Crystal record: TaTi2W3 (Amm2)

This crystal was derived from TaNb2W3 (Amm2; itself made from Nb by substitution) by replacing Nb by Ti.

r2SCAN: meta-GGA DFT, gave the structure
HSE06: hybrid DFT, relaxed for itself

Computing times, on virtual CPUs of a shared AMD EPYC server
Method | k-points | One run
r2SCAN | 8×9×9 | 78 s on 1 CPU
r2SCAN+SOC | 8×9×9 | 2.3 min on 2 CPUs
HSE06 | 7×7×7 | 80 s on 4 CPUs
One run is the wall time to compute the 6-atom cell from scratch, at fixed geometry with those k-points, plus any analysis of its bands, orbitals and charges, which differs between methods.

In a related crystal, the Drude plasma energy (mean over directions) still moved with a finer grid through the Fermi surface. The plasma energy is the unscreened one, from the bands' slopes on the Fermi surface, which was sampled on a fine grid of its own, and not on the k-mesh. It is not the plasmon's energy, which is shifted by transitions between bands. Among metals that have been measured, Drude fits to optical data mostly come within 10% of such values for simple and noble metals. They are up to about 40% lower for transition metals and their compounds, and lower still for strongly correlated ones. The mean over directions is a root mean square. Spin-orbit coupling can matter with Ta and W: in tests on metals with 5d elements, it lowered the plasma energy by 5% typically and 17% at most. The resistivity is only the part that phonons cause in a perfect, ordered crystal, by the Boltzmann equation with harmonic phonons and no thermal expansion. In tests, half of 74 compounds measured 1.1 to 2 times r2SCAN's value, or 1.2 to 2.1 times PBEsol's, in part from their defects. A quarter measured more, carbides often several times as much, and a few about a third less than was computed. Spin-orbit coupling is left out, and can matter with Ta or W: in tests with Ta, W, Re, Ir and Pt, leaving it out put the resistivity 4 to 36% low. With a mean free path under about 3 nm a real metal's resistivity begins to saturate. That is left out, and may be why PBEsol puts titanium's and vanadium's about 25% high. Vanadium's is 60% high in r2SCAN, which makes its coupling too strong. The mean over directions is the inverse of the mean conductivity, and is near a polycrystal's value. HSE06 tends to make a metal's bands too wide and its moments too large, so a GGA is often nearer to measurement.

The crystal is orthorhombic, Amm2 (No. 38), with a = 4.534 Å, b = 4.523 Å, c = 9.575 Å. Its sites are Ti 2a (0, 0, 0.665), 2b (1/2, 0, 0.840); Ta 2b (1/2, 0, 0.161); W 2a (0, 0, 0.995), 2b (1/2, 0, 0.497), 2a (0, 0, 0.342).

At 0 K, r2SCAN finds no imaginary vibration in a supercell of 162 atoms.

Property | r2SCAN | HSE06
Formation energy (eV/atom) | −0.024 | 0.008
Volume per atom (Å³) | 16.36 | 16.33
Resistivity from phonons at 300 K (mean over directions), in μΩ cm | 28.5 | n/a
Drude plasma energy (mean over directions), in eV | 5.47 | n/a

It has no band gap in r2SCAN, and the states at the Fermi level are mainly Ti d and W d. It has none in HSE06 either.